Relaxed structures: CuNiSbS3

Films of CuNiSbS3 with (010) faces were cut to different thicknesses. Each has the bulk's composition, and bare surfaces. The in-plane lattice was held at the bulk's, and all atoms relaxed.

The (010) surface of CuNiSbS3 (P212121), 3.7 Å film, relaxed in r2SCAN:
12
Lattice="12.327 0 0 0 4.9076 0 0 0 14.9568" pbc="T T F"
S 3.621 3.751 5.975
Sb 1.939 2.013 6.632
S 10.887 1.216 6.687
S 7.508 3.625 6.685
Cu 5.408 3.04 7.146
Ni 9.277 2.375 7.245
Ni 3.113 0.079 7.711
Cu 11.571 4.321 7.811
Sb 8.103 0.441 8.324
S 4.723 1.238 8.27
S 1.345 3.736 8.272
S 9.784 3.611 8.982

The (010) surface of CuNiSbS3 (P212121), 3.7 Å film, relaxed in PBEsol:
12
Lattice="12.1163 0 0 0 4.7846 0 0 0 14.9568" pbc="T T F"
S 3.429 3.645 5.947
S 7.4 3.499 6.572
Sb 1.766 1.882 6.772
S 10.95 1.316 6.856
Cu 5.247 3.055 7.055
Ni 9.189 2.365 7.204
Ni 3.13 0.028 7.752
Cu 11.305 4.122 7.902
S 4.891 1.076 8.101
Sb 7.824 0.51 8.185
S 1.342 3.678 8.384
S 9.487 3.532 9.01

The (010) surface of CuNiSbS3 (P212121), 7.4 Å film, relaxed in r2SCAN:
24
Lattice="12.327 0 0 0 4.9076 0 0 0 18.6466" pbc="T T F"
S 11.065 1.428 6.411
S 3.333 3.866 6.356
S 7.284 3.396 6.508
Sb 1.533 2.061 6.794
Ni 9.222 2.357 6.852
Cu 5.163 2.784 7.011
Cu 11.573 0.147 8.117
Ni 2.909 0.074 8.262
Sb 7.724 0.132 8.3
S 4.964 0.975 8.319
S 9.829 3.575 8.469
S 1.051 3.743 8.53
S 11.276 1.289 10.117
S 2.498 1.121 10.177
Sb 4.603 2.586 10.347
S 7.363 3.429 10.327
Ni 9.418 2.528 10.385
Cu 0.754 2.6 10.53
Cu 7.164 0.33 11.636
Ni 3.105 4.811 11.794
Sb 10.794 4.515 11.853
S 5.043 0.943 12.139
S 1.262 3.881 12.236
S 8.994 1.412 12.291

The (010) surface of CuNiSbS3 (P212121), 7.4 Å film, relaxed in PBEsol:
24
Lattice="12.1163 0 0 0 4.7846 0 0 0 18.6466" pbc="T T F"
S 3.2 3.787 6.338
S 10.791 1.325 6.409
S 7.128 3.358 6.552
Sb 1.434 1.893 6.811
Ni 8.969 2.248 6.916
Cu 5.02 2.812 7.069
Cu 11.413 0.085 8.093
Ni 2.876 0.052 8.272
Sb 7.597 0.303 8.308
S 4.897 0.976 8.316
S 9.638 3.487 8.489
S 1.056 3.597 8.579
S 11.061 1.204 10.068
S 2.479 1.095 10.158
Sb 4.519 2.695 10.339
S 7.219 3.369 10.33
Ni 9.24 2.445 10.374
Cu 0.704 2.478 10.554
Cu 7.097 0.42 11.578
Ni 3.147 4.641 11.731
Sb 10.682 4.285 11.836
S 4.988 0.966 12.094
S 1.325 3.717 12.237
S 8.916 1.394 12.309

The (010) surface of CuNiSbS3 (P212121), 7.4 Å film, relaxed in HSE06:
24
Lattice="12.5037 0 0 0 5.0495 0 0 0 18.6466" pbc="T T F"
S 11.454 1.725 6.304
S 3.307 3.941 6.447
S 7.406 3.374 6.531
Ni 9.528 2.619 6.661
Sb 1.46 2.239 6.929
Cu 5.176 2.735 6.969
Cu 11.692 0.285 8.034
S 5.003 0.853 8.298
S 10.006 3.698 8.411
Sb 7.791 4.9 8.389
Ni 2.943 5.012 8.367
S 1.012 3.965 8.568
S 11.492 1.44 10.078
S 2.498 1.173 10.235
Sb 4.713 2.375 10.258
Ni 9.56 2.488 10.279
S 7.501 3.378 10.349
Cu 0.812 2.81 10.612
Cu 7.328 0.21 11.678
Sb 11.043 4.764 11.718
Ni 2.975 0.094 11.986
S 5.098 0.849 12.115
S 9.197 1.417 12.2
S 1.049 4.25 12.343

The (010) surface of CuNiSbS3 (P212121), 11.1 Å film, relaxed in r2SCAN:
36
Lattice="12.327 0 0 0 4.9076 0 0 0 22.3363" pbc="T T F"
S 7.372 3.44 6.401
S 3.379 3.873 6.355
S 11.165 1.447 6.466
Sb 1.573 2.067 6.8
Ni 9.306 2.393 6.805
Cu 5.269 2.825 6.922
Sb 7.843 0.201 8.172
Cu 11.626 0.206 8.24
Ni 2.999 0.027 8.288
S 5.032 1.007 8.254
S 9.895 3.606 8.441
S 1.119 3.768 8.524
S 2.59 1.054 10.241
S 11.258 1.373 10.21
Sb 4.632 2.609 10.181
S 7.354 3.505 10.154
Ni 9.338 2.518 10.272
Cu 0.852 2.523 10.423
Cu 7.015 4.839 11.913
S 5.094 1.081 12.126
S 8.753 1.4 12.095
Ni 3.174 4.843 12.064
S 1.19 3.857 12.182
Sb 10.796 4.752 12.155
S 7.282 3.593 13.812
S 3.731 3.755 13.895
Ni 9.162 2.427 14.048
S 11.196 1.447 14.082
Cu 5.462 2.248 14.096
Sb 1.68 2.253 14.164
Cu 11.432 4.536 15.414
Ni 3.143 0.061 15.531
Sb 7.737 0.387 15.536
S 5.002 1.006 15.871
S 1.208 3.922 15.935
S 9.543 3.489 15.981

The (010) surface of CuNiSbS3 (P212121), 11.1 Å film, relaxed in PBEsol:
36
Lattice="12.1163 0 0 0 4.7846 0 0 0 22.3363" pbc="T T F"
S 7.238 3.434 6.44
S 3.291 3.817 6.363
S 10.94 1.393 6.458
Sb 1.52 1.924 6.819
Ni 9.092 2.335 6.844
Cu 5.167 2.846 6.997
Cu 11.493 0.192 8.215
Sb 7.74 0.384 8.188
Ni 2.987 0.015 8.326
S 4.974 1.03 8.299
S 9.733 3.553 8.452
S 1.134 3.643 8.569
S 7.223 3.465 10.144
S 11.04 1.297 10.173
Sb 4.552 2.692 10.22
S 2.562 1.025 10.253
Ni 9.18 2.473 10.27
Cu 0.812 2.419 10.44
Cu 6.87 4.758 11.896
S 8.62 1.368 12.084
Sb 10.61 4.485 12.116
Ni 3.121 4.704 12.066
S 4.982 1.096 12.163
S 1.164 3.712 12.192
S 7.192 3.534 13.767
S 3.674 3.624 13.884
S 11.032 1.362 14.037
Ni 9.045 2.377 14.01
Sb 1.682 2.008 14.148
Cu 5.435 2.201 14.121
Cu 11.225 4.331 15.339
Ni 3.034 0.057 15.492
Sb 7.578 0.468 15.518
S 4.882 0.999 15.878
S 1.18 3.743 15.896
S 9.349 3.36 15.973
